Crystal record: Ac2AlInTe4 (Pm)

This crystal was built from AcGaTe2 (P21/m) by replacing Ga by Al, then replacing 50% of the Al by In in an ordered pattern.

r2SCAN: meta-GGA DFT (our DFT code), gave the structure
HSE06: hybrid DFT (VASP), at the r2SCAN geometry
PBEsol: plane-wave DFT (our DFT code), relaxed for itself

Computing times, on virtual CPUs of a shared Intel Xeon server
Method | k-points | One run
r2SCAN (our DFT code) | 4×5×3 | 3.6 min on 1 CPU
PBEsol (our DFT code) | 4×5×3 | 2.1 min on 1 CPU
TM (VASP) | 4×5×3 | not given
r2SCAN+SOC (our DFT code) | 4×5×3 | 4.2 min on 4 CPUs
HSE06 (VASP) | 2×3×2 | not given
DD-RSH-CAM (VASP) | 2×3×2 | not given
One run is the wall time to compute the 8-atom cell from scratch, at fixed geometry with those k-points, plus any analysis of its bands, orbitals and charges, which differs between methods. One run of DD-RSH-CAM (VASP) leaves out the run for its permittivity.

Spin-orbit coupling is left out of the properties listed below, though the crystal holds Ac and Te.

{"space_group": "Pm (No. 6)", "abc_angstrom": [6.563, 4.698, 9.167], "angles": [90, 110.17, 90], "sites": [["In", "1b", 0.2287, 0.5, 0.1845], ["Al", "1a", 0.7775, 0, 0.8072], ["Te", "1b", 0.7634, 0.5, 0.0645], ["Te", "1a", 0.2163, 0, 0.9275], ["Te", "1b", 0.7961, 0.5, 0.586], ["Te", "1a", 0.2079, 0, 0.4254], ["Ac", "1b", 0.3614, 0.5, 0.7093], ["Ac", "1a", 0.6488, 0, 0.2958]]}

Property | r2SCAN | HSE06 | PBEsol
Band gap (eV) | 1.37 | 1.54 | 0.94
Formation energy (eV/atom) | −1.241 | n/a | −1.044
Volume per atom (Å³) | 33.16 | n/a | 31.40
Mean static permittivity | 31.0 | n/a | n/a
Bulk modulus (GPa) | n/a | n/a | 48
Harmonic-mean electron mass (m_e) | 0.378 | n/a | 0.305

In r2SCAN the gap is indirect.

At 0 K, r2SCAN finds no imaginary vibration at the zone centre, though the machine-learned potential PET-OMat-S finds a vibration that is very soft or unstable. Its r2SCAN energy of mixing from AcAlTe2 and AcInTe2 in the P21/m structure is +8 meV/atom.